Relaxed structures: In6GaP6Sb

In In6GaP6Sb, every P atom was replaced by N or As. Each began in the structure of In6GaP6Sb, and the atoms and the lattice relaxed within its symmetry.

In6GaP6Sb (R3m), relaxed in PBEsol (VASP):
{"group": "R3m", "cell": {"a": 4.171, "c": 72.046}, "sites": [["Ga", "3a", 0, 0, 0.4246], ["In", "3a", 0, 0, 0.1454], ["In", "3a", 0, 0, 0.2861], ["In", "3a", 0, 0, 0.5725], ["In", "3a", 0, 0, 0.7135], ["In", "3a", 0, 0, 0.8588], ["In", "3a", 0, 0, 0.9998], ["P", "3a", 0, 0, 0.0351], ["P", "3a", 0, 0, 0.1804], ["P", "3a", 0, 0, 0.3215], ["P", "3a", 0, 0, 0.6078], ["P", "3a", 0, 0, 0.7491], ["P", "3a", 0, 0, 0.8941], ["Sb", "3a", 0, 0, 0.4614]]}

In6GaN6Sb (R3m), unstable to distortion according to a learned potential, relaxed in PBEsol (VASP):
{"group": "R3m", "cell": {"a": 3.447, "c": 69.114}, "sites": [["Ga", "3a", 0, 0, 0.4123], ["In", "3a", 0, 0, 0.1604], ["In", "3a", 0, 0, 0.2877], ["In", "3a", 0, 0, 0.5787], ["In", "3a", 0, 0, 0.7057], ["In", "3a", 0, 0, 0.8698], ["In", "3a", 0, 0, 0.9967], ["N", "3a", 0, 0, 0.0279], ["N", "3a", 0, 0, 0.1921], ["N", "3a", 0, 0, 0.3189], ["N", "3a", 0, 0, 0.6099], ["N", "3a", 0, 0, 0.7373], ["N", "3a", 0, 0, 0.9009], ["Sb", "3a", 0, 0, 0.4517]]}

In6GaAs6Sb (R3m), relaxed in r2SCAN (VASP):
{"group": "R3m", "cell": {"a": 4.322, "c": 74.322}, "sites": [["As", "3a", 0, 0, 0.0357], ["As", "3a", 0, 0, 0.1793], ["As", "3a", 0, 0, 0.3216], ["As", "3a", 0, 0, 0.6075], ["As", "3a", 0, 0, 0.75], ["As", "3a", 0, 0, 0.8934], ["Ga", "3a", 0, 0, 0.4261], ["In", "3a", 0, 0, 0.0002], ["In", "3a", 0, 0, 0.144], ["In", "3a", 0, 0, 0.2861], ["In", "3a", 0, 0, 0.572], ["In", "3a", 0, 0, 0.7143], ["In", "3a", 0, 0, 0.8579], ["Sb", "3a", 0, 0, 0.4619]]}

In6GaAs6Sb (R3m), relaxed in PBEsol (VASP):
{"group": "R3m", "cell": {"a": 4.308, "c": 74.083}, "sites": [["As", "3a", 0, 0, 0.1066], ["As", "3a", 0, 0, 0.2499], ["As", "3a", 0, 0, 0.3924], ["As", "3a", 0, 0, 0.6783], ["As", "3a", 0, 0, 0.8207], ["As", "3a", 0, 0, 0.9642], ["Ga", "3a", 0, 0, 0.574], ["In", "3a", 0, 0, 0.1421], ["In", "3a", 0, 0, 0.2857], ["In", "3a", 0, 0, 0.428], ["In", "3a", 0, 0, 0.7139], ["In", "3a", 0, 0, 0.856], ["In", "3a", 0, 0, 0.9998], ["Sb", "3a", 0, 0, 0.5382]]}

In6GaAs6Sb (R3m), held on the lattice of In6GaP6Sb, relaxed in r2SCAN (VASP):
{"group": "R3m", "cell": {"a": 4.191, "c": 72.309}, "sites": [["As", "3a", 0, 0, 0.0358], ["As", "3a", 0, 0, 0.1793], ["As", "3a", 0, 0, 0.3217], ["As", "3a", 0, 0, 0.6076], ["As", "3a", 0, 0, 0.7502], ["As", "3a", 0, 0, 0.8934], ["Ga", "3a", 0, 0, 0.4257], ["In", "3a", 0, 0, 0.0003], ["In", "3a", 0, 0, 0.144], ["In", "3a", 0, 0, 0.2862], ["In", "3a", 0, 0, 0.5721], ["In", "3a", 0, 0, 0.7144], ["In", "3a", 0, 0, 0.8579], ["Sb", "3a", 0, 0, 0.4614]]}

In6GaAs6Sb (R3m), held on the lattice of In6GaP6Sb, relaxed in PBEsol (VASP):
{"group": "R3m", "cell": {"a": 4.171, "c": 72.047}, "sites": [["As", "3a", 0, 0, 0.1066], ["As", "3a", 0, 0, 0.2498], ["As", "3a", 0, 0, 0.3924], ["As", "3a", 0, 0, 0.6783], ["As", "3a", 0, 0, 0.8207], ["As", "3a", 0, 0, 0.9642], ["Ga", "3a", 0, 0, 0.5744], ["In", "3a", 0, 0, 0.1421], ["In", "3a", 0, 0, 0.2855], ["In", "3a", 0, 0, 0.4279], ["In", "3a", 0, 0, 0.7138], ["In", "3a", 0, 0, 0.856], ["In", "3a", 0, 0, 0.9997], ["Sb", "3a", 0, 0, 0.5387]]}
